Trigonal Zr4Pt2CN from first principles

This crystal was derived from Zr4Sn2CN (P-3m1) by replacing Sn by Pt.

How was it computed?
We optimised the atoms and lattice with plane-wave r2SCAN in our DFT code, keeping the symmetry. For comparison we relaxed it with the hybrid HSE06 (our DFT code), PBEsol (our DFT code) and the machine-learned potential PET-OMat-S.

Computing times, on virtual CPUs of a shared AMD EPYC server
Method | k-points | One run
r2SCAN (our DFT code) | 12×12×3 | 39 s on 1 CPU
PBEsol (our DFT code) | 12×12×3 | 28 s on 1 CPU
r2SCAN+SOC (our DFT code) | 12×12×3 | 82 s on 1 CPU
OFR2 (VASP) | 12×12×3 | not given
HSE06 (our DFT code) | 10×10×3 | 30 s on 6 CPUs
PET-OMat-S | n/a | under 1 s on 1 CPU
One run is the wall time to compute the 8-atom cell from scratch, at fixed geometry with those k-points, plus any analysis of its bands, orbitals and charges, which differs between methods.

The formation energy's elemental references include diamond-cubic C. HSE06 tends to make a metal's bands too wide and its moments too large, so a GGA is often nearer to measurement. The density of states is a broadened average over interpolated bands, and can be 20% or more from the value at the Fermi level itself.

Where are the atoms?
The crystal is trigonal (P-3m1). Its primitive cell in POSCAR format:
Zr4Pt2CN
1.0
3.3364 0 0
-1.6682 2.8894 0
0 0 13.3749
C N Zr Pt
1 1 4 2
Direct
0 0 0
0 0 0.5
0.3333 0.6667 0.0986
0.6667 0.3333 0.9014
0.3333 0.6667 0.4032
0.6667 0.3333 0.5968
0.3333 0.6667 0.7464
0.6667 0.3333 0.2536

What does the calculation predict?
Property | r2SCAN | HSE06 | PBEsol | PET-OMat-S
Formation energy (eV/atom) | −1.125 | −1.111 | −1.052 | −1.055
Volume per atom (Å³) | 16.12 | 15.90 | 15.63 | 16.17
Bulk modulus (GPa) | n/a | 185 | 189 | 167
Density of states at E_F (states/eV per atom) | 0.66 | 0.58 | 0.68 | n/a
Shear modulus (GPa) | n/a | 70 | 67 | 50
Debye temperature from elasticity (K) | n/a | 349 | 341 | 296
Highest phonon at Γ (cm⁻¹) | n/a | 512 | 520 | 498

It has no band gap in r2SCAN. It has none in HSE06 either.

What is known of its stability?
At 0 K, PBEsol finds an imaginary vibration in a supercell of 400 atoms, which may only come from too few k-points, though PBEsol in the program VASP finds no imaginary vibration at the zone centre.